Crystal record: Pt2NiCu3 (Cm)

The starting structure is that of Pt (Fm-3m), with 1/2 of the Pt replaced by Cu and 1/6 of the Pt replaced by Ni in one ordered arrangement.

Method
Structure relaxed by PBEsol in the program VASP. Also run on that structure: LAK (VASP). Relaxed separately: the machine-learned potential SevenNet-0.

Computing times, on virtual CPUs of a shared Intel Xeon server
Method | k-points | One run
PBEsol (VASP) | 14×9×14 | 2.9 min on 8 CPUs
LAK (VASP) | 14×9×14 | 7.3 min on 12 CPUs
SevenNet-0 | n/a | under 1 s on 1 CPU
One run is the wall time to compute the 6-atom cell from scratch, at fixed geometry with those k-points, plus any analysis of its bands, orbitals and charges, which differs between methods.

The properties listed below are for a state with no moment on Ni. The density of states is a broadened average over interpolated bands, and can be 20% or more from the value at the Fermi level itself. A review of the runs doubts the density of states, as the average over energy may be far from the value at the Fermi level itself, and can even change the other way.

Structure
data_Pt2NiCu3
_symmetry_space_group_name_H-M 'Cm'
_symmetry_Int_Tables_number 8
_cell_length_a 13.265
_cell_length_b 2.667
_cell_length_c 4.439
_cell_angle_alpha 90
_cell_angle_beta 106.97
_cell_angle_gamma 90
loop_
_atom_site_label
_atom_site_fract_x
_atom_site_fract_y
_atom_site_fract_z
Ni1 0.1709 0 0.5128
Cu1 0.995 0 0.9869
Cu2 0.3342 0 0.9937
Cu3 0.832 0 0.5043
Pt1 0.6692 0 0.0164
Pt2 0.4988 0 0.4859

Stability
At 0 K, SevenNet-0 finds no imaginary vibration in a supercell of 48 atoms.

Properties
Property | Method and value
Formation energy (eV/atom) | PBEsol gives −0.098, SevenNet-0 gives −0.104
Volume per atom (Å³) | PBEsol gives 12.52, SevenNet-0 gives 13.03
Bulk modulus (GPa) | SevenNet-0 gives 198
Density of states at E_F (states/eV per atom) | PBEsol gives 0.78, LAK gives 0.66

It has no band gap in PBEsol, and the states at the Fermi level are mainly Ni d and Pt d.